Relaxed structures: CoNi2Au3Sn6

Films of CoNi2Au3Sn6 with (100) faces were cut to different thicknesses. Each has the bulk's composition, and bare surfaces. Indices refer to the conventional cell of the ordered crystal (C2/m). The in-plane lattice was held at the bulk's, and all atoms relaxed.

The (100) surface of CoNi2Au3Sn6 (C2/m), 6.3 Å film, relaxed in r2SCAN:
12
Lattice="4.1216 0 0 0 8.8859 0 0 0 18.2498" pbc="T T F"
Sn 0 3.369 6.378
Au 2.061 1.615 7.109
Ni 0 5.854 7.086
Sn 0 8.452 7.521
Sn 2.061 6.116 8.466
Au 0 4.192 9.125
Co 2.061 8.635 9.125
Sn 2.061 2.268 9.784
Sn 0 8.818 10.729
Au 2.061 6.77 11.14
Ni 0 2.531 11.163
Sn 0 5.016 11.871

The (100) surface of CoNi2Au3Sn6 (C2/m), 6.3 Å film, relaxed in PBEsol:
12
Lattice="4.102 0 0 0 8.833 0 0 0 18.2498" pbc="T T F"
Sn 0 3.345 6.407
Au 2.051 1.59 7.12
Ni 0 5.829 7.084
Sn 0 8.409 7.515
Sn 2.051 6.06 8.473
Au 0 4.167 9.125
Co 2.051 8.584 9.125
Sn 2.051 2.275 9.777
Sn 0 8.759 10.735
Au 2.051 6.744 11.129
Ni 0 2.505 11.166
Sn 0 4.989 11.842

The (100) surface of CoNi2Au3Sn6 (C2/m), 12.7 Å film, relaxed in r2SCAN:
24
Lattice="4.1216 0 0 0 8.8859 0 0 0 24.5835" pbc="T T F"
Sn 0 3.406 6.411
Au 2.061 1.604 6.987
Ni 0 5.901 7.179
Sn 0 8.473 7.376
Sn 2.061 6.107 8.612
Co 2.061 8.671 9.032
Au 0 4.167 9.147
Sn 2.061 2.314 9.662
Sn 0 0.052 10.58
Au 2.061 7.13 11.247
Ni 0 2.608 11.274
Sn 0 5.216 11.75
Sn 2.061 2.918 12.834
Au 0 1.004 13.337
Ni 2.061 5.526 13.31
Sn 2.061 8.082 14.003
Sn 0 5.82 14.921
Au 2.061 3.967 15.437
Co 0 8.349 15.552
Sn 0 2.027 15.971
Sn 2.061 8.547 17.208
Ni 2.061 2.233 17.405
Au 0 6.53 17.596
Sn 2.061 4.728 18.173

The (100) surface of CoNi2Au3Sn6 (C2/m), 12.7 Å film, relaxed in PBEsol:
24
Lattice="4.102 0 0 0 8.833 0 0 0 24.5835" pbc="T T F"
Sn 0 3.388 6.453
Au 2.051 1.587 7.014
Ni 0 5.874 7.206
Sn 0 8.435 7.393
Sn 2.051 6.059 8.641
Co 2.051 8.616 9.048
Au 0 4.14 9.166
Sn 2.051 2.306 9.672
Sn 0 0.045 10.6
Ni 0 2.593 11.283
Au 2.051 7.093 11.256
Sn 0 5.195 11.742
Sn 2.051 2.89 12.841
Au 0 0.993 13.327
Ni 2.051 5.493 13.301
Sn 2.051 8.041 13.983
Sn 0 5.78 14.912
Au 2.051 3.946 15.417
Co 0 8.303 15.535
Sn 0 2.027 15.942
Sn 2.051 8.484 17.19
Ni 2.051 2.211 17.377
Au 0 6.498 17.569
Sn 2.051 4.698 18.131

The (100) surface of CoNi2Au3Sn6 (C2/m), 19.0 Å film, relaxed in r2SCAN:
36
Lattice="4.1216 0 0 0 8.8859 0 0 0 30.9172" pbc="T T F"
Sn 0 3.395 6.406
Au 2.061 1.598 6.969
Ni 0 5.889 7.147
Sn 0 8.46 7.354
Sn 2.061 6.118 8.568
Co 2.061 8.683 9.009
Au 0 4.182 9.136
Sn 2.061 2.326 9.645
Sn 0 0.061 10.555
Au 2.061 7.111 11.207
Ni 0 2.637 11.257
Sn 0 5.226 11.756
Sn 2.061 2.932 12.839
Au 0 1.024 13.292
Ni 2.061 5.526 13.332
Sn 2.061 8.083 13.894
Sn 0 5.83 14.958
Au 2.061 3.942 15.459
Co 0 8.385 15.459
Sn 0 2.053 15.959
Sn 2.061 8.686 17.023
Ni 2.061 2.358 17.585
Au 0 6.86 17.626
Sn 2.061 4.952 18.079
Sn 0 2.657 19.161
Au 2.061 0.772 19.71
Ni 0 5.246 19.66
Sn 0 7.823 20.362
Sn 2.061 5.557 21.272
Au 0 3.701 21.782
Co 2.061 8.086 21.908
Sn 2.061 1.765 22.349
Sn 0 8.309 23.563
Ni 0 1.995 23.77
Au 2.061 6.285 23.948
Sn 0 4.488 24.511

The (100) surface of CoNi2Au3Sn6 (C2/m), 19.0 Å film, relaxed in PBEsol:
36
Lattice="4.102 0 0 0 8.833 0 0 0 30.9172" pbc="T T F"
Sn 0 3.375 6.469
Au 2.051 1.579 7.016
Ni 0 5.861 7.189
Sn 0 8.421 7.395
Sn 2.051 6.07 8.612
Co 2.051 8.628 9.048
Au 0 4.16 9.177
Sn 2.051 2.319 9.672
Sn 0 0.052 10.596
Au 2.051 7.069 11.234
Ni 0 2.62 11.285
Sn 0 5.202 11.772
Sn 2.051 2.905 12.863
Au 0 1.012 13.301
Ni 2.051 5.492 13.347
Sn 2.051 8.04 13.895
Sn 0 5.789 14.974
Au 2.051 3.918 15.459
Co 0 8.335 15.459
Sn 0 2.047 15.944
Sn 2.051 8.629 17.022
Ni 2.051 2.344 17.57
Au 0 6.824 17.616
Sn 2.051 4.931 18.055
Sn 0 2.634 19.146
Ni 0 5.216 19.633
Au 2.051 0.767 19.683
Sn 0 7.785 20.321
Sn 2.051 5.517 21.245
Au 0 3.677 21.741
Co 2.051 8.041 21.87
Sn 2.051 1.766 22.305
Sn 0 8.248 23.523
Ni 0 1.975 23.728
Au 2.051 6.257 23.901
Sn 0 4.461 24.449
